Computed properties of Na2NiCl4 (I41/amd)

The starting structure is that of Li2CuF4 (I4_1/amd), with F replaced by Cl and Cu replaced by Ni and Li replaced by Na.

Method
The geometry is from PBEsol (420 eV cutoff) under symmetry constraints. Values from the machine-learned potential PET-OMat-S follow a separate relaxation.

Computing times, on virtual CPUs of a shared Intel Xeon (Granite Rapids) server
Method | k-points | One run
PBEsol | 5×5×5 | 1.7 min on 2 CPUs
PET-OMat-S | n/a | under 1 s on 1 CPU
One run is the wall time to compute the 14-atom cell from scratch, at fixed geometry with those k-points, plus any analysis of its bands, orbitals and charges, which differs between methods.

The density of states is a broadened average over interpolated bands, and can be 20% or more from the value at the Fermi level itself. The orbitals' densities at the program's own Fermi level add up to more than the PBEsol density of states. Two such values in three are over 10% too low, and some by half. PBEsol often misses the gap of magnetic compounds like this one. The spins were started parallel, and another order may lie lower. A review of the runs doubts the density of states, as the average over energy may be far from the value at the Fermi level itself, and can even change the other way.

Structure
{"space_group": "I41/amd (No. 141, origin choice 1)", "abc_angstrom": [7.771, 7.771, 10.461], "angles": [90, 90, 90], "sites": [["Na", "8d", 0.25, 0, 0.375], ["Cl", "16h", 0.2466, 0, 0.1094], ["Ni", "4a", 0, 0, 0]]}

Stability
At 0 K, PET-OMat-S finds almost no stiffness against one strain.

Properties
Property | PBEsol | PET-OMat-S
Formation energy (eV/atom) | −1.202 | −1.365
Spin moment per atom (μB) | 0.29 | n/a
Volume per atom (Å³) | 22.56 | 23.91
Density of states within 0.4 eV of E_F (states/eV per atom) | 0.54 | n/a

It has no band gap in PBEsol, and the states at the Fermi level are mainly Ni d.